Relaxed structures from a DFT study of interstitial Cu in AlF3 (R-3c)

They can include metastable forms and reference structures, such as a clean host or a free molecule. Learned potentials proposed many of the starting structures, and made any amorphous part.

A periodic cell (Al16CuF48, charge +1), relaxed in r2SCAN:
65
Lattice="-4.884 -8.4593 0 -9.768 0 0 -4.884 -2.8198 -8.323" pbc="T T T"
Al -19.528 -11.27 -8.319
Al -14.664 -11.276 -8.319
Al -17.09 -7.06 -8.318
Al -12.21 -7.049 -8.308
F -14.21 -9.871 -7.29
F -9.324 -9.869 -7.293
F -16.095 -8.142 -7.296
F -11.197 -8.132 -7.311
F -13.655 -7.385 -7.312
F -8.766 -7.372 -7.291
F -6.893 -5.65 -7.271
F -11.78 -5.631 -7.311
F -13.653 -3.906 -7.293
F -8.772 -3.897 -7.277
F -11.211 -3.14 -7.293
F -6.313 -3.148 -7.276
Al -14.664 -8.461 -6.269
Al -9.76 -8.468 -6.267
Al -12.207 -4.218 -6.268
Al -7.328 -4.229 -6.278
F -15.652 -9.534 -5.213
F -10.784 -9.532 -5.228
F -13.225 -8.762 -5.224
F -8.336 -8.786 -5.213
F -10.217 -7.069 -5.226
F -15.077 -7.043 -5.229
F -13.193 -5.311 -5.227
F -8.34 -5.289 -5.181
F -10.775 -4.571 -5.225
F -5.907 -4.574 -5.176
F -12.642 -2.824 -5.215
F -7.742 -2.82 -5.187
Al -17.093 -9.869 -4.196
Al -12.222 -9.8 -4.198
Al -14.59 -5.663 -4.196
Al -9.822 -5.683 -4.196
F -6.894 -8.473 -3.134
F -11.778 -8.448 -3.127
F -13.637 -6.727 -3.13
F -8.755 -6.703 -3.13
F -11.217 -5.976 -3.129
F -6.296 -6.022 -3.134
F -9.391 -4.23 -3.13
Cu -7.323 -4.228 -3.136
F -4.471 -4.232 -3.128
F -11.213 -2.483 -3.138
F -6.29 -2.443 -3.137
F -8.752 -1.759 -3.132
F -3.866 -1.737 -3.135
Al -7.339 -7.118 -2.066
Al -12.21 -7.049 -2.067
Al -9.82 -2.777 -2.067
Al -4.819 -2.795 -2.066
F -12.646 -5.633 -1.051
F -7.737 -5.637 -1.079
F -5.902 -3.881 -1.08
F -8.339 -3.17 -1.08
F -8.34 -8.154 -1.036
F -13.218 -8.132 -1.049
F -10.768 -7.378 -1.047
F -5.897 -7.387 -1.039
F -10.776 -3.887 -1.038
F -3.422 -3.143 -1.033
F -10.216 -1.39 -1.038
F -5.308 -1.412 -1.041

A periodic cell (Al16CuF48, charge +3, atomic moments summing to 2 μB), relaxed in r2SCAN:
65
Lattice="-4.884 -8.4593 0 -9.768 0 0 -4.884 -2.8198 -8.323" pbc="T T T"
Al -12.211 -7.048 -8.293
F -9.311 -9.853 -7.301
F -16.085 -8.16 -7.305
F -11.193 -8.136 -7.297
F -13.655 -7.387 -7.289
F -6.806 -5.67 -7.306
F -11.778 -5.624 -7.296
F -8.832 -3.962 -7.308
F -11.231 -3.133 -7.296
F -6.344 -3.06 -7.306
F -14.204 -9.916 -7.24
F -8.734 -7.351 -7.249
F -13.694 -3.887 -7.24
Al -7.327 -4.232 -6.527
Al -14.674 -8.461 -6.27
Al -9.757 -8.478 -6.271
Al -12.201 -4.209 -6.27
F -10.81 -9.572 -5.204
F -15.662 -9.494 -5.185
F -8.37 -8.812 -5.179
F -13.239 -8.747 -5.205
F -10.228 -7.089 -5.21
F -15.098 -6.995 -5.21
F -13.17 -5.315 -5.214
F -10.722 -4.577 -5.211
F -12.605 -2.841 -5.179
F -8.247 -5.284 -5.148
F -5.955 -4.501 -5.146
F -7.776 -2.909 -5.14
Al -17.094 -9.869 -4.166
Al -12.229 -9.69 -4.158
Al -14.488 -5.712 -4.16
Al -9.914 -5.745 -4.161
Cu -7.325 -4.229 -3.777
F -6.398 -5.827 -3.151
F -9.178 -4.233 -3.157
F -6.398 -2.623 -3.159
F -11.707 -8.432 -3.08
F -6.926 -8.424 -3.126
F -13.659 -6.793 -3.082
F -8.772 -6.671 -3.124
F -11.269 -5.924 -3.088
F -4.49 -4.26 -3.124
F -11.158 -2.478 -3.125
F -8.721 -1.76 -3.128
F -3.889 -1.786 -3.12
Al -7.382 -7.118 -2.005
Al -12.211 -7.049 -2.011
Al -4.797 -2.831 -2.004
Al -9.8 -2.738 -2.005
F -5.871 -7.35 -1.084
F -7.754 -5.625 -1.079
F -10.752 -3.929 -1.079
F -5.904 -3.898 -1.078
F -8.321 -3.161 -1.08
F -5.355 -1.407 -1.084
F -13.177 -8.174 -1.029
F -8.356 -8.179 -1.009
F -10.753 -7.324 -1.03
F -12.701 -5.647 -1.033
F -3.398 -3.143 -0.997
F -10.23 -1.369 -1.001
Al -14.616 -8.414 -0.009
Al -9.827 -8.448 -0.009
Al -12.19 -4.285 -0.011

A periodic cell (Al16CuF48, charge -1), relaxed in r2SCAN:
65
Lattice="-4.884 -8.4593 0 -9.768 0 0 -4.884 -2.8198 -8.323" pbc="T T T"
Al -7.343 -7.023 -8.275
Al -9.739 -2.818 -8.274
Al -4.897 -2.843 -8.268
F -14.257 -9.789 -7.325
F -11.23 -8.154 -7.305
F -8.82 -7.46 -7.343
F -13.661 -7.344 -7.303
F -11.744 -5.646 -7.304
F -6.934 -5.625 -7.275
F -13.559 -3.909 -7.324
F -8.736 -3.867 -7.267
F -6.308 -3.197 -7.265
F -9.344 -9.903 -7.228
F -16.115 -8.104 -7.235
F -11.179 -3.141 -7.244
Al -9.799 -8.474 -6.231
Al -14.654 -8.423 -6.23
Al -12.176 -4.246 -6.229
Al -7.332 -4.238 -6.055
F -8.606 -5.66 -5.579
F -7.887 -2.417 -5.553
F -5.478 -4.635 -5.546
F -15.649 -9.538 -5.197
F -10.758 -9.55 -5.176
F -8.332 -8.778 -5.201
F -13.231 -8.611 -5.16
F -15.108 -7.052 -5.178
F -10.347 -7.149 -5.166
F -13.056 -5.381 -5.163
F -10.759 -4.537 -5.179
F -12.644 -2.824 -5.198
Al -7.328 -9.866 -4.173
Al -12.261 -9.838 -4.213
Al -9.748 -5.693 -4.217
Al -14.603 -5.61 -4.211
Cu -7.361 -4.245 -3.674
F -8.715 -6.76 -3.152
F -4.449 -4.174 -3.156
F -8.813 -1.763 -3.152
F -11.854 -8.457 -3.11
F -6.881 -8.495 -3.1
F -13.594 -6.657 -3.121
F -11.168 -6.054 -3.128
F -11.246 -2.475 -3.098
F -3.865 -1.71 -3.112
F -6.135 -6.127 -3.004
F -9.581 -4.308 -2.994
F -6.281 -2.274 -3.022
Al -7.305 -7.088 -2.061
Al -12.205 -7.047 -2.072
Al -9.814 -2.811 -2.062
Al -4.862 -2.784 -2.068
F -7.751 -5.634 -1.066
F -5.899 -3.893 -1.069
F -8.333 -3.156 -1.066
F -13.257 -8.075 -1.023
F -8.34 -8.117 -1.033
F -10.786 -7.436 -1.027
F -5.927 -7.411 -0.954
F -12.575 -5.618 -1.035
F -10.783 -3.839 -0.953
F -3.453 -3.168 -1.044
F -10.177 -1.396 -1.041
F -5.271 -1.423 -0.969
Al -7.327 -4.228 -0.006

A periodic cell (Al16CuF48, atomic moments summing to 0.6 μB), relaxed in r2SCAN:
65
Lattice="-4.884 -8.4593 0 -9.768 0 0 -4.884 -2.8198 -8.323" pbc="T T T"
Al -9.765 -11.275 -8.322
Al -17.093 -7.054 -8.322
F -14.224 -9.87 -7.293
F -9.327 -9.869 -7.292
F -16.093 -8.136 -7.294
F -11.198 -8.122 -7.296
F -13.649 -7.391 -7.3
F -8.762 -7.384 -7.293
F -11.789 -5.636 -7.295
F -6.903 -5.643 -7.29
F -13.646 -3.896 -7.293
F -8.762 -3.89 -7.292
F -6.312 -3.156 -7.288
F -11.211 -3.142 -7.294
Al -14.657 -8.461 -6.265
Al -9.765 -8.463 -6.264
Al -12.208 -4.224 -6.264
Al -7.327 -4.229 -6.264
F -8.382 -5.327 -5.27
F -5.848 -4.596 -5.271
F -7.749 -2.765 -5.272
F -15.657 -9.531 -5.214
F -10.786 -9.518 -5.239
F -13.226 -8.766 -5.22
F -8.337 -8.793 -5.215
F -10.216 -7.069 -5.222
F -15.06 -7.044 -5.246
F -13.187 -5.31 -5.216
F -10.781 -4.582 -5.244
F -12.636 -2.822 -5.215
Al -17.094 -9.869 -4.184
Al -12.221 -9.822 -4.191
Al -14.606 -5.654 -4.191
Al -9.804 -5.673 -4.192
F -6.912 -8.491 -3.117
F -11.797 -8.428 -3.146
F -13.612 -6.719 -3.146
F -8.774 -6.738 -3.133
F -6.208 -6.169 -3.133
F -11.223 -6.001 -3.145
F -9.567 -4.231 -3.132
Cu -7.327 -4.229 -3.13
F -4.432 -4.23 -3.13
F -11.224 -2.458 -3.118
F -6.207 -2.29 -3.129
F -8.774 -1.723 -3.131
F -3.846 -1.742 -3.12
Al -7.337 -7.097 -2.073
Al -12.211 -7.049 -2.08
Al -9.805 -2.787 -2.073
Al -4.837 -2.805 -2.072
F -8.343 -8.154 -1.046
F -13.221 -8.124 -1.048
F -10.774 -7.387 -1.049
F -5.904 -7.397 -1.019
F -7.748 -5.693 -0.993
F -12.636 -5.636 -1.049
F -10.784 -3.877 -1.023
F -5.847 -3.862 -0.991
F -8.384 -3.132 -0.991
F -3.422 -3.147 -1.041
F -10.214 -1.389 -1.042
F -5.294 -1.413 -1.019
Al -7.326 -4.23 0
Al -4.89 0.001 0.001

A periodic cell (Al16CuF48, charge +2, atomic moments summing to 1 μB), relaxed in r2SCAN:
65
Lattice="-4.884 -8.4593 0 -9.768 0 0 -4.884 -2.8198 -8.323" pbc="T T T"
Al -14.689 -11.264 -8.32
Al -12.21 -7.044 -8.301
F -14.203 -9.894 -7.255
F -9.326 -9.865 -7.301
F -16.089 -8.152 -7.297
F -11.195 -8.134 -7.307
F -13.65 -7.389 -7.296
F -8.755 -7.366 -7.274
F -6.845 -5.666 -7.299
F -11.781 -5.622 -7.308
F -13.676 -3.895 -7.268
F -8.796 -3.92 -7.284
F -11.222 -3.132 -7.295
F -6.34 -3.108 -7.287
Al -7.324 -4.251 -6.405
Al -14.669 -8.46 -6.263
Al -9.759 -8.476 -6.269
Al -12.206 -4.208 -6.27
F -10.797 -9.556 -5.214
F -15.652 -9.515 -5.195
F -13.229 -8.767 -5.207
F -8.354 -8.801 -5.198
F -10.234 -7.086 -5.218
F -15.087 -7.024 -5.206
F -13.175 -5.318 -5.222
F -8.306 -5.297 -5.176
F -10.755 -4.573 -5.223
F -5.922 -4.554 -5.175
F -12.623 -2.83 -5.197
F -7.739 -2.918 -5.076
Al -17.092 -9.865 -4.181
Al -12.213 -9.734 -4.164
Al -14.533 -5.681 -4.189
Al -9.877 -5.718 -4.192
Cu -7.306 -4.231 -3.589
F -11.738 -8.431 -3.096
F -6.911 -8.432 -3.134
F -13.661 -6.752 -3.101
F -8.763 -6.678 -3.13
F -11.25 -5.951 -3.115
F -6.37 -5.859 -3.118
F -9.294 -4.249 -3.139
F -4.486 -4.241 -3.128
F -11.182 -2.477 -3.13
F -6.323 -2.514 -3.133
F -8.727 -1.769 -3.126
F -3.869 -1.756 -3.12
Al -7.365 -7.114 -2.031
Al -12.215 -7.045 -2.036
Al -9.813 -2.773 -2.036
Al -4.803 -2.803 -2.03
F -5.884 -7.37 -1.067
F -7.745 -5.621 -1.088
F -10.769 -3.918 -1.058
F -5.905 -3.883 -1.085
F -8.326 -3.173 -1.092
F -5.324 -1.399 -1.056
F -13.2 -8.154 -1.039
F -8.349 -8.157 -1.018
F -10.764 -7.344 -1.034
F -12.683 -5.644 -1.039
F -3.411 -3.146 -1.013
F -10.219 -1.389 -1.021
Al -14.634 -8.438 -0.003
Al -12.201 -4.271 -0.002

A periodic cell (Al16CuF48, charge +2, atomic moments summing to 1 μB), relaxed in r2SCAN:
65
Lattice="-4.884 -8.4593 0 -9.768 0 0 -4.884 -2.8198 -8.323" pbc="T T T"
Al -17.002 -6.977 -8.301
Al -14.639 -2.95 -8.288
Al -9.782 -2.823 -8.31
F -11.102 -8.192 -7.448
F -14.251 -9.876 -7.279
F -9.334 -9.886 -7.259
F -16.118 -8.137 -7.294
F -13.673 -7.408 -7.284
F -8.792 -7.449 -7.335
F -6.879 -5.623 -7.262
F -13.644 -3.976 -7.277
F -8.758 -3.908 -7.302
F -11.22 -3.198 -7.3
F -6.321 -3.151 -7.281
F -11.791 -5.702 -7.247
Al -14.669 -8.486 -6.226
Al -12.203 -4.242 -6.219
Al -7.353 -4.221 -6.222
Al -9.745 -8.504 -6.078
F -15.648 -9.553 -5.186
F -10.789 -9.582 -5.198
F -13.204 -8.792 -5.22
F -8.288 -8.758 -5.164
F -15.094 -7.06 -5.211
F -10.245 -7.055 -5.228
F -13.222 -5.298 -5.173
F -8.352 -5.333 -5.213
F -10.781 -4.556 -5.189
F -5.916 -4.553 -5.176
F -12.655 -2.801 -5.231
F -7.802 -2.83 -5.202
Al -14.668 -5.651 -4.189
Al -9.789 -5.626 -4.168
Al -12.177 -1.433 -4.157
Al -7.372 -1.445 -4.17
F -8.805 -6.745 -3.156
F -11.77 -8.51 -3.141
F -6.882 -8.489 -3.078
F -13.667 -6.733 -3.097
F -11.228 -5.986 -3.119
F -6.315 -6.003 -3.093
F -9.325 -4.244 -3.118
F -11.232 -2.54 -3.129
F -6.345 -2.509 -3.126
F -8.804 -1.727 -3.137
F -3.871 -1.737 -3.149
F -4.496 -4.272 -3.045
Al -12.187 -7.131 -2.139
Al -7.403 -7.068 -2.133
Al -9.788 -2.823 -2.129
Al -4.883 -2.753 -2.132
F -12.774 -5.638 -1.064
F -7.728 -5.611 -1.07
F -10.762 -3.927 -1.061
F -8.364 -3.094 -1.055
F -10.251 -1.421 -1.066
F -5.308 -1.396 -1.067
F -13.246 -8.12 -1.026
F -8.337 -8.094 -1.029
F -10.817 -7.375 -1.027
F -5.836 -7.318 -1.019
F -5.913 -3.885 -1.036
F -3.482 -3.199 -1.018
Cu -4.88 -5.619 -0.574
Al -7.458 -4.166 -0.013

A periodic cell (Al16CuF48, charge +2, atomic moments summing to 1 μB), relaxed in r2SCAN:
65
Lattice="-4.884 -8.4593 0 -9.768 0 0 -4.884 -2.8198 -8.323" pbc="T T T"
Al -19.524 -11.273 -8.318
Al -14.689 -11.271 -8.305
Al -17.073 -7.068 -8.319
Al -12.232 -7.046 -8.278
F -14.205 -9.873 -7.289
F -9.337 -9.873 -7.291
F -16.105 -8.161 -7.305
F -11.199 -8.128 -7.325
F -13.68 -7.372 -7.319
F -8.768 -7.376 -7.308
F -6.876 -5.654 -7.264
F -11.759 -5.629 -7.312
F -13.647 -3.91 -7.289
F -8.804 -3.912 -7.272
F -6.319 -3.159 -7.268
F -11.226 -3.122 -7.29
Al -14.686 -8.466 -6.284
Al -9.757 -8.469 -6.268
Al -12.191 -4.21 -6.269
Al -7.357 -4.229 -6.312
F -15.649 -9.535 -5.213
F -10.797 -9.531 -5.213
F -8.337 -8.798 -5.209
F -13.239 -8.722 -5.249
F -10.213 -7.065 -5.231
F -15.104 -7.031 -5.242
F -13.18 -5.309 -5.231
F -8.309 -5.295 -5.165
F -10.753 -4.554 -5.205
F -12.646 -2.835 -5.206
F -7.742 -2.837 -5.152
F -5.966 -4.555 -5.076
Al -12.264 -9.745 -4.227
Al -14.545 -5.701 -4.233
Al -9.81 -5.691 -4.198
Al -12.202 -1.423 -4.201
F -6.38 -6.005 -3.154
F -11.194 -2.521 -3.153
F -6.904 -8.495 -3.118
F -11.783 -8.43 -3.137
F -13.654 -6.716 -3.12
F -8.761 -6.721 -3.12
F -11.201 -5.946 -3.121
F -9.174 -4.23 -3.13
Cu -7.064 -4.232 -3.146
F -4.583 -4.234 -3.126
F -6.395 -2.464 -3.106
F -3.884 -1.753 -3.141
F -8.768 -1.729 -3.144
Al -12.202 -7.038 -2.061
Al -9.806 -2.768 -2.067
Al -7.378 -7.173 -2.033
Al -4.778 -2.762 -2.023
F -5.948 -3.892 -1.16
F -12.648 -5.618 -1.065
F -7.73 -5.611 -1.126
F -10.751 -3.903 -1.057
F -8.305 -3.16 -1.099
F -8.359 -8.189 -1.013
F -13.219 -8.118 -1.048
F -10.766 -7.375 -1.047
F -5.915 -7.387 -1.042
F -3.406 -3.139 -1.026
F -10.213 -1.393 -1.036
F -5.337 -1.417 -1.034

A periodic cell (Al16CuF48, charge -1), relaxed in r2SCAN:
65
Lattice="-4.884 -8.4593 0 -9.768 0 0 -4.884 -2.8198 -8.323" pbc="T T T"
Al -17.018 -7.016 -8.301
F -14.319 -9.796 -7.353
F -9.323 -9.851 -7.331
F -11.172 -8.104 -7.324
F -13.615 -7.36 -7.294
F -8.751 -7.36 -7.318
F -11.777 -5.625 -7.281
F -6.935 -5.562 -7.334
F -13.637 -3.887 -7.275
F -11.203 -3.165 -7.287
F -8.731 -3.787 -7.228
F -6.274 -3.142 -7.22
F -16.065 -7.966 -7.121
Al -9.746 -8.446 -6.263
Al -14.617 -8.414 -6.21
Al -12.215 -4.217 -6.225
Al -7.292 -4.23 -6.193
F -13.135 -8.906 -5.34
F -10.721 -9.56 -5.241
F -15.612 -9.521 -5.181
F -8.3 -8.761 -5.242
F -15.05 -7.024 -5.197
F -10.206 -7.046 -5.232
F -13.186 -5.278 -5.194
F -8.369 -5.31 -5.218
F -5.879 -4.648 -5.219
F -10.77 -4.544 -5.201
F -12.596 -2.753 -5.236
F -7.702 -2.855 -5.128
Al -12.164 -9.853 -4.162
Al -17.071 -9.829 -4.171
Al -9.791 -5.642 -4.161
Al -14.563 -5.686 -4.003
F -13.391 -7.186 -3.623
F -4.427 -3.84 -3.488
F -6.584 -5.993 -3.312
F -11.622 -8.526 -3.13
F -6.865 -8.44 -3.132
F -8.866 -6.758 -3.107
F -11.218 -5.94 -3.128
F -9.334 -4.22 -3.13
F -11.2 -2.473 -3.127
F -6.342 -2.449 -3.068
F -8.76 -1.709 -3.147
F -3.848 -1.565 -3.094
Al -12.304 -7.054 -2.168
Al -7.378 -7.039 -2.121
Al -9.747 -2.794 -2.105
Al -4.828 -2.766 -2.148
Cu -4.56 -5.656 -1.618
F -13.22 -8.222 -1.067
F -10.782 -7.53 -1.146
F -7.745 -5.606 -1.062
F -5.9 -3.814 -1.056
F -3.38 -3.2 -1.119
F -8.312 -3.115 -1.062
F -8.353 -8.105 -1.049
F -6.021 -7.48 -0.982
F -10.704 -3.85 -1.021
F -5.223 -1.468 -0.976
F -10.208 -1.421 -1.038
F -12.21 -5.762 -0.768
Al -9.782 -8.446 -0.015
Al -7.324 -4.194 -0.014
Al -9.768 -0.022 -0.002

A periodic cell (Al16CuF48, charge -1), relaxed in r2SCAN:
65
Lattice="-4.884 -8.4593 0 -9.768 0 0 -4.884 -2.8198 -8.323" pbc="T T T"
Al -12.262 -7.063 -8.306
F -11.817 -5.602 -7.373
F -8.675 -3.856 -7.352
F -14.227 -9.865 -7.267
F -9.355 -9.81 -7.314
F -16.099 -8.146 -7.3
F -11.215 -8.074 -7.252
F -8.765 -7.382 -7.314
F -6.849 -5.65 -7.344
F -13.536 -3.755 -7.348
F -13.676 -7.316 -7.198
F -11.114 -3.163 -7.244
F -6.219 -3.196 -7.154
Al -7.315 -4.277 -6.263
Al -12.165 -4.215 -6.257
Al -14.668 -8.467 -6.237
Al -9.792 -8.431 -6.242
F -8.46 -5.41 -5.51
F -8.34 -8.808 -5.265
F -13.295 -5.24 -5.345
F -10.792 -9.565 -5.224
F -15.668 -9.54 -5.192
F -13.221 -8.821 -5.204
F -15.097 -7.079 -5.193
F -10.247 -7.074 -5.211
F -10.819 -4.72 -5.246
F -5.928 -4.661 -5.159
F -7.76 -2.862 -5.179
F -12.576 -2.817 -5.166
Al -12.215 -9.867 -4.162
Al -14.554 -5.691 -4.168
Al -7.368 -9.807 -4.15
Al -9.618 -5.706 -4.089
F -13.266 -6.706 -3.431
F -9.716 -3.942 -3.351
F -6.926 -8.382 -3.182
F -9.041 -7.2 -3.162
F -4.411 -4.207 -3.164
F -3.961 -1.718 -3.161
F -11.698 -8.524 -3.082
Cu -7.51 -4.731 -3.146
F -6.347 -2.535 -3.126
F -8.761 -1.68 -3.082
F -11.062 -5.936 -3.011
F -11.337 -2.291 -2.963
F -5.67 -6.318 -2.805
Al -7.433 -6.926 -2.177
Al -12.138 -7.042 -2.121
Al -9.846 -2.751 -2.078
Al -4.884 -2.827 -2.087
F -13.33 -8.016 -1.167
F -8.379 -8.149 -1.085
F -12.655 -5.63 -1.09
F -10.797 -3.902 -1.061
F -5.918 -3.916 -1.052
F -8.397 -3.202 -1.07
F -3.464 -3.155 -1.05
F -10.837 -7.409 -0.962
F -10.178 -1.411 -0.962
F -5.333 -1.438 -1.031
F -6.098 -7.47 -0.883
F -7.873 -5.767 -0.736
Al -9.734 -8.457 -0.019
Al -4.911 -8.401 -0.006
Al -12.217 -4.246 -0.024

A periodic cell (Al38CuF114, charge +1), relaxed in r2SCAN:
153
Lattice="0 0 -12.4844 7.326 9.8692 4.1615 12.21 -1.4099 -4.1615" pbc="T T T"
F 12.621 -0.014 -15.614
Al 12.202 1.338 -14.539
F 11.82 2.825 -13.552
F 6.312 0.332 -13.514
F 11.183 0.324 -13.515
F 8.759 1.071 -13.526
F 13.64 1.063 -13.522
F 16.105 5.294 -13.516
Al 4.876 0.002 -12.477
Al 9.748 -0.009 -12.473
Al 12.209 4.229 -12.445
F 10.187 1.411 -11.451
F 13.233 3.162 -11.453
F 10.772 3.877 -11.453
F 15.662 3.887 -11.452
F 12.623 5.65 -11.452
F 15.661 7.384 -11.45
F 18.092 8.126 -11.457
F 10.772 -1.073 -11.442
F 3.436 -0.332 -11.449
F 8.32 -0.33 -11.441
F 5.304 1.408 -11.434
F 3.464 3.158 -11.436
F 8.336 3.161 -11.443
F 5.887 3.892 -11.44
Al 4.896 2.813 -10.388
Al 9.76 2.81 -10.397
Al 14.664 2.818 -10.397
Al 12.206 7.06 -10.397
Al 17.092 7.052 -10.411
F 2.011 0.006 -9.37
F 6.896 -0.008 -9.353
F 11.785 -0.005 -9.367
F 8.758 1.739 -9.358
F 3.871 1.752 -9.358
F 13.639 1.758 -9.363
F 6.323 2.481 -9.352
F 11.2 2.479 -9.364
F 4.46 4.231 -9.365
F 9.354 4.228 -9.363
F 14.231 4.231 -9.365
F 6.32 5.971 -9.366
F 11.198 5.979 -9.364
F 16.09 5.979 -9.367
F 8.755 6.715 -9.367
F 13.636 6.704 -9.363
F 11.778 8.464 -9.358
F 16.663 8.459 -9.366
Al 2.447 1.403 -8.315
Al 7.327 1.403 -8.315
Al 12.208 1.4 -8.33
Al 4.901 5.627 -8.312
Al 9.76 5.646 -8.33
Al 14.661 5.643 -8.33
F 3.452 0.333 -7.278
F 8.336 0.322 -7.288
F 13.225 0.346 -7.282
F 1.007 1.074 -7.288
F 5.896 1.07 -7.273
F 10.779 1.068 -7.28
F 2.861 2.82 -7.282
F 7.758 2.808 -7.27
F 12.624 2.81 -7.273
F 5.893 4.55 -7.279
F 10.773 4.58 -7.275
F 15.663 4.572 -7.28
F 8.339 5.292 -7.282
F 13.232 5.297 -7.274
F 5.311 7.044 -7.28
F 10.187 7.049 -7.279
F 15.065 7.051 -7.281
F 8.317 8.792 -7.296
F 13.204 8.796 -7.27
Al 9.769 -0.024 -6.261
Al 12.209 4.23 -6.281
Al 9.746 8.47 -6.261
Al 0.004 0 -6.249
Al 4.882 0.015 -6.227
Al 7.323 4.225 -6.245
Al 14.649 8.463 -6.245
F 6.315 -0.343 -5.198
F 11.194 -0.335 -5.205
F 4.457 1.416 -5.19
F 9.339 1.386 -5.214
F 14.234 1.413 -5.204
F 6.325 3.157 -5.191
F 11.189 3.188 -5.174
F 3.882 3.896 -5.197
F 8.757 3.885 -5.202
F 13.621 3.868 -5.173
F 6.915 5.642 -5.206
F 11.817 5.635 -5.175
F 16.671 5.633 -5.205
F 8.764 7.392 -5.205
F 13.637 7.392 -5.203
F 18.538 7.375 -5.217
F 6.322 8.137 -5.217
F 11.181 8.138 -5.213
F 16.08 8.108 -5.206
Al 4.888 2.825 -4.154
Al 9.711 2.774 -4.187
Al 14.719 2.794 -4.187
Al 17.111 7.045 -4.181
Al 7.322 7.066 -4.181
Al 12.198 7.121 -4.187
F 2.88 0.009 -3.118
F 7.753 0.004 -3.117
F 5.892 1.751 -3.111
F 10.797 1.782 -3.121
F 13.247 2.432 -3.121
F 3.456 2.496 -3.109
F 8.329 2.469 -3.113
F 5.32 4.239 -3.125
F 10.136 4.228 -3.12
Cu 12.211 4.229 -3.122
F 15.035 4.23 -3.12
F 8.33 5.994 -3.13
F 13.247 6.025 -3.122
F 5.898 6.728 -3.134
F 10.797 6.675 -3.12
F 15.679 6.707 -3.13
F 17.53 8.447 -3.134
F 7.76 8.465 -3.133
F 12.626 8.47 -3.113
Al 2.446 1.41 -2.084
Al 7.313 1.401 -2.065
Al 4.904 5.653 -2.099
Al 9.71 5.68 -2.055
Al 14.717 5.669 -2.055
F 3.896 4.577 -1.052
F 13.62 4.596 -1.068
F 11.188 5.269 -1.067
F 1.423 0.349 -1.045
F 3.87 1.081 -1.03
F 6.907 2.821 -1.036
F 8.752 4.573 -1.037
F 6.324 5.304 -1.047
F 9.342 7.071 -1.031
F 14.236 7.053 -1.039
F 11.2 8.797 -1.041
F 16.084 8.788 -1.047
F 8.763 9.537 -1.043
Al 7.316 4.227 0.008
Al 19.523 8.447 -0.02
Al 9.77 8.48 0.011
Al 14.655 8.468 0.007
F 7.752 5.64 1.035
F 5.894 7.376 1.028
F 10.781 7.391 1.033
F 8.338 8.126 1.042
F 13.222 8.117 1.04
Al 7.324 7.046 2.073
F 6.885 8.456 3.105
